Relaxed structures: Mo4S3Se4Te

One point defect at a time was put into Mo4S3Se4Te: S vacancy (site 3 of 3); Se vacancy (site 1 of 4); Te-on-Se antisite (site 1 of 4). The perfect cell has 24 atoms. Its lattice was held, and the atoms relaxed.

Mo4S3Se4Te (Pm), relaxed in r2SCAN+D3(BJ):
{"group": "Pm", "cell": {"a": 5.67, "b": 3.278, "c": 12.929, "beta": 90.67}, "sites": [["Mo", "1a", 0.336, 0, 0.7378], ["Mo", "1a", 0.6635, 0, 0.2524], ["Mo", "1b", 0.1574, 0.5, 0.2526], ["Mo", "1b", 0.8426, 0.5, 0.7371], ["S", "1a", 0.6685, 0, 0.6229], ["S", "1b", 0.1708, 0.5, 0.6203], ["S", "1b", 0.8245, 0.5, 0.1364], ["Se", "1a", 0.3228, 0, 0.1236], ["Se", "1a", 0.3311, 0, 0.3806], ["Se", "1b", 0.1756, 0.5, 0.8676], ["Se", "1b", 0.8299, 0.5, 0.3831], ["Te", "1a", 0.6771, 0, 0.8856]]}

A neutral S vacancy (site 3 of 3) in Mo4S3Se4Te (Pm), 24-atom cell, relaxed in r2SCAN+D3(BJ):
23
Lattice="-5.6695 3.2784 0.033 5.6695 3.2784 -0.033 0.077 -3.2784 -12.9283" pbc="T T T"
Te 1.858 0.005 -11.474
Te -3.811 -0.005 -11.441
Se -0.967 -1.639 -11.223
Se -0.968 1.639 -11.217
Mo 3.782 0.001 -9.573
Mo 0.911 -1.639 -9.549
Mo -1.887 -0.001 -9.54
Mo 0.91 1.639 -9.541
S 1.89 -0.002 -8.076
S 4.713 1.639 -8.06
S 1.89 3.28 -8.076
S -0.961 1.639 -8.024
Se -1.818 -0.029 -4.892
Se -4.631 1.639 -4.901
Se 1.062 1.639 -4.947
Se -1.818 3.307 -4.892
Mo -0.835 1.639 -3.252
Mo 1.951 3.298 -3.274
Mo -0.793 4.918 -3.253
Mo -3.718 3.258 -3.241
S 1.037 1.639 -1.778
Se -1.774 3.272 -1.586
Se 3.896 3.285 -1.619

A neutral S vacancy (site 3 of 3) in Mo4S3Se4Te (Pm), 24-atom cell, relaxed in PBE+D3(BJ):
23
Lattice="-5.6271 3.2552 0.0309 5.6271 3.2552 -0.0309 0.0734 -3.2552 -12.6346" pbc="T T T"
Te 1.84 0.007 -11.277
Te -3.787 -0.007 -11.246
Se -0.96 -1.628 -11.026
Se -0.961 1.628 -11.018
Mo 3.75 0.002 -9.353
Mo 0.905 -1.628 -9.329
Mo -1.877 -0.002 -9.322
Mo 0.903 1.628 -9.317
S 1.874 -0.002 -7.842
S -0.958 1.628 -7.796
S 4.677 1.628 -7.831
S 1.874 3.257 -7.842
Se 1.054 1.628 -4.877
Se -1.806 -0.03 -4.825
Se -4.597 1.628 -4.847
Se -1.806 3.286 -4.825
Mo -0.831 1.628 -3.167
Mo -3.693 3.23 -3.158
Mo 1.934 3.281 -3.189
Mo -0.782 4.883 -3.169
S 1.029 1.628 -1.682
Se -1.762 3.251 -1.487
Se 3.865 3.26 -1.518

A neutral Se vacancy (site 1 of 4) in Mo4S3Se4Te (Pm), 24-atom cell, relaxed in r2SCAN+D3(BJ):
23
Lattice="-5.6695 3.2784 0.033 5.6695 3.2784 -0.033 0.077 -3.2784 -12.9283" pbc="T T T"
Te 1.861 -0.008 -11.461
Te -3.808 0.008 -11.428
Se -0.951 -1.639 -11.2
Mo 3.816 -0.045 -9.553
Mo 0.923 -1.639 -9.528
Mo -1.854 0.045 -9.52
Mo 0.849 1.639 -9.539
S 1.907 0.036 -8.079
S 4.676 1.639 -8.059
S 1.907 3.242 -8.079
S -0.959 1.639 -7.998
Se 1.023 1.639 -4.953
Se -1.816 0 -4.904
Se -4.643 1.639 -4.923
Se -1.816 3.278 -4.904
Mo -0.842 1.639 -3.253
Mo 1.96 3.277 -3.269
Mo -0.841 4.918 -3.257
Mo -3.71 3.279 -3.236
S 1.037 1.639 -1.765
S 1.04 4.918 -1.768
Se -1.788 3.282 -1.58
Se 3.882 3.275 -1.613

A neutral Se vacancy (site 1 of 4) in Mo4S3Se4Te (Pm), 24-atom cell, relaxed in PBE+D3(BJ):
23
Lattice="-5.6271 3.2552 0.0309 5.6271 3.2552 -0.0309 0.0734 -3.2552 -12.6346" pbc="T T T"
Te 1.848 -0.007 -11.254
Te -3.779 0.007 -11.223
Se -0.943 -1.628 -11.001
Mo 0.913 -1.628 -9.3
Mo -1.836 0.041 -9.296
Mo 3.791 -0.041 -9.327
Mo 0.838 1.628 -9.316
S 1.893 0.038 -7.85
S -0.955 1.628 -7.764
S 4.638 1.628 -7.827
S 1.893 3.218 -7.85
Se -1.806 0.001 -4.854
Se -4.609 1.628 -4.872
Se 1.013 1.628 -4.899
Se -1.806 3.255 -4.854
Mo -0.841 1.628 -3.182
Mo -3.683 3.257 -3.165
Mo 1.944 3.254 -3.196
Mo -0.838 4.883 -3.188
S 1.025 1.628 -1.681
S 1.029 4.883 -1.685
Se -1.775 3.26 -1.491
Se 3.852 3.25 -1.522

A neutral Te-on-Se antisite (site 1 of 4) in Mo4S3Se4Te (Pm), 24-atom cell, relaxed in r2SCAN+D3(BJ):
24
Lattice="-5.6695 3.2784 0.033 5.6695 3.2784 -0.033 0.077 -3.2784 -12.9283" pbc="T T T"
Te -3.751 0 -11.396
Te 1.918 0 -11.429
Te -0.906 1.639 -11.403
Se -0.911 -1.639 -11.177
Mo 0.967 -1.639 -9.504
Mo -1.838 -0.018 -9.489
Mo 3.832 0.018 -9.522
Mo 0.991 1.639 -9.495
S 1.944 -0.006 -8.025
S -0.9 1.639 -8.009
S 4.774 1.639 -8.008
S 1.944 3.284 -8.025
Se 0.976 1.639 -4.975
Se -1.867 -0.001 -4.923
Se -4.697 1.639 -4.938
Se -1.867 3.279 -4.923
Mo -0.89 1.639 -3.277
Mo -3.764 3.279 -3.256
Mo 1.906 3.278 -3.289
Mo -0.893 4.918 -3.27
S 0.986 1.639 -1.781
S 0.987 4.918 -1.781
Se -1.844 3.271 -1.607
Se 3.825 3.286 -1.64

A neutral Te-on-Se antisite (site 1 of 4) in Mo4S3Se4Te (Pm), 24-atom cell, relaxed in PBE+D3(BJ):
24
Lattice="-5.6271 3.2552 0.0309 5.6271 3.2552 -0.0309 0.0734 -3.2552 -12.6346" pbc="T T T"
Te -3.725 0 -11.206
Te 1.903 0 -11.237
Te -0.897 1.628 -11.209
Se -0.903 -1.628 -10.988
Mo 0.961 -1.628 -9.289
Mo -1.825 -0.018 -9.277
Mo 3.802 0.018 -9.308
Mo 0.985 1.628 -9.278
S 1.929 -0.006 -7.799
S -0.895 1.628 -7.785
S 4.737 1.628 -7.785
S 1.929 3.261 -7.799
Se -1.856 -0.001 -4.859
Se -4.664 1.628 -4.871
Se 0.968 1.628 -4.908
Se -1.856 3.257 -4.859
Mo -0.886 1.628 -3.195
Mo -3.738 3.256 -3.17
Mo 1.889 3.255 -3.201
Mo -0.891 4.883 -3.185
S 0.975 1.628 -1.681
S 0.976 4.883 -1.682
Se -1.832 3.245 -1.507
Se 3.795 3.265 -1.538
